Relaxed structures: Ru9Pt

In Ru9Pt, every Ru atom was replaced by Fe or Ir. Each began in the structure of Ru9Pt, and the atoms and the lattice relaxed within its symmetry.

Fe9Pt (P-6m2), held on the lattice of Ru9Pt, spin-polarized, relaxed in PBEsol (GPAW):
{"group": "P-6m2", "cell": {"a": 2.697, "c": 21.397}, "sites": [["Fe", "1c", "1/3", "2/3", 0], ["Fe", "2g", 0, 0, 0.0988], ["Fe", "2g", 0, 0, 0.2964], ["Fe", "2h", "1/3", "2/3", 0.1975], ["Fe", "2h", "1/3", "2/3", 0.3956], ["Pt", "1b", 0, 0, 0.5]]}
